Relaxed structures: Ba2IrZnO6

In Ba2IrZnO6, one O atom in 18 was replaced by F or Cl. All runs used one cell of 30 atoms, in which the atoms and the lattice relaxed.

F substituting for O in Ba2IrZnO6 (Fm-3m), 1 in 18, spin-polarized, not the ground state, relaxed in r2SCAN:
30
Lattice="0 4.0357 -4.0357 0 4.0357 4.0357 12.2803 0 -4.0357" pbc="T T T"
O 8.177 4.036 -6.121
O 8.177 1.951 -4.036
F 2.071 4.036 -4.036
Ir 4.201 4.036 -4.036
O 6.08 4.036 -4.036
Zn 8.264 4.036 -4.036
O 10.354 4.036 -4.036
O 8.177 6.121 -4.036
O 4.07 4.036 -2.102
Ba 2.035 2.018 -2.018
Ba 6.167 2.018 -2.018
Ba 10.226 2.018 -2.018
O 0.032 4.036 -1.956
O 8.177 4.036 -1.951
Ba 2.035 6.054 -2.018
Ba 6.167 6.054 -2.018
Ba 10.226 6.054 -2.018
O 4.07 1.934 0
O 0.032 2.08 0
Ir 0.02 4.036 0
O 1.966 4.036 0
Zn 4.112 4.036 0
O 6.214 4.036 0
Ir 8.164 4.036 0
O 10.12 4.036 0
Zn 12.109 4.036 0
O 0.032 5.992 0
O 4.07 6.137 0
O 0.032 4.036 1.956
O 4.07 4.036 2.102

F substituting for O in Ba2IrZnO6 (Fm-3m), 1 in 18, spin-polarized, not the ground state, relaxed in PBEsol:
30
Lattice="0 4.0092 -4.0092 0 4.0092 4.0092 12.2092 0 -4.0092" pbc="T T T"
O 8.124 4.009 -6.072
O 8.124 1.946 -4.009
F 2.07 4.009 -4.009
Ir 4.177 4.009 -4.009
O 6.051 4.009 -4.009
Zn 8.218 4.009 -4.009
O 10.289 4.009 -4.009
O 8.124 6.072 -4.009
O 4.042 4.009 -2.082
Ba 2.021 2.005 -2.005
Ba 6.134 2.005 -2.005
Ba 10.166 2.005 -2.005
O 0.038 4.009 -1.952
Ba 2.021 6.014 -2.005
Ba 6.134 6.014 -2.005
Ba 10.166 6.014 -2.005
O 8.124 4.009 -1.946
O 4.042 1.927 0
O 0.038 2.058 0
Ir 0.024 4.009 0
O 1.967 4.009 0
Zn 4.089 4.009 0
O 6.167 4.009 0
Ir 8.113 4.009 0
O 10.06 4.009 0
Zn 12.035 4.009 0
O 0.038 5.961 0
O 4.042 6.091 0
O 0.038 4.009 1.952
O 4.042 4.009 2.082

Cl substituting for O in Ba2IrZnO6 (Fm-3m), 1 in 18, spin-polarized, not the ground state, relaxed in r2SCAN:
30
Lattice="0 4.0715 -4.0715 0 4.0715 4.0715 12.4667 0 -4.0715" pbc="T T T"
O 8.308 4.072 -6.191
O 12.431 4.072 -6.02
O 8.308 1.952 -4.072
O 12.431 2.123 -4.072
Cl 2.009 4.072 -4.072
Ir 4.368 4.072 -4.072
O 6.27 4.072 -4.072
Zn 8.379 4.072 -4.072
O 10.472 4.072 -4.072
Ir 12.433 4.072 -4.072
O 12.431 6.02 -4.072
O 8.308 6.191 -4.072
O 4.232 4.072 -2.112
O 12.431 4.072 -2.123
Ba 2.089 2.036 -2.036
Ba 6.286 2.036 -2.036
Ba 10.344 2.036 -2.036
O 8.308 4.072 -1.952
Ba 2.089 6.107 -2.036
Ba 6.286 6.107 -2.036
Ba 10.344 6.107 -2.036
O 4.232 1.96 0
O 1.935 4.072 0
Zn 4.241 4.072 0
O 6.345 4.072 0
Ir 8.272 4.072 0
O 10.229 4.072 0
Zn 12.123 4.072 0
O 4.232 6.183 0
O 4.232 4.072 2.112

Cl substituting for O in Ba2IrZnO6 (Fm-3m), 1 in 18, spin-polarized, not the ground state, relaxed in PBEsol:
30
Lattice="0 4.0418 -4.0418 0 4.0418 4.0418 12.3812 0 -4.0418" pbc="T T T"
O 8.247 4.042 -6.135
O 12.361 4.042 -5.989
O 8.247 1.948 -4.042
O 12.361 2.095 -4.042
Cl 2.005 4.042 -4.042
Ir 4.333 4.042 -4.042
O 6.228 4.042 -4.042
Zn 8.324 4.042 -4.042
O 10.404 4.042 -4.042
Ir 12.357 4.042 -4.042
O 12.361 5.989 -4.042
O 8.247 6.135 -4.042
O 4.197 4.042 -2.091
O 12.361 4.042 -2.095
Ba 2.064 2.021 -2.021
Ba 6.243 2.021 -2.021
Ba 10.273 2.021 -2.021
Ba 2.064 6.063 -2.021
Ba 6.243 6.063 -2.021
Ba 10.273 6.063 -2.021
O 8.247 4.042 -1.948
O 4.197 1.95 0
O 1.944 4.042 0
Zn 4.19 4.042 0
O 6.285 4.042 0
Ir 8.21 4.042 0
O 10.157 4.042 0
Zn 12.044 4.042 0
O 4.197 6.133 0
O 4.197 4.042 2.091
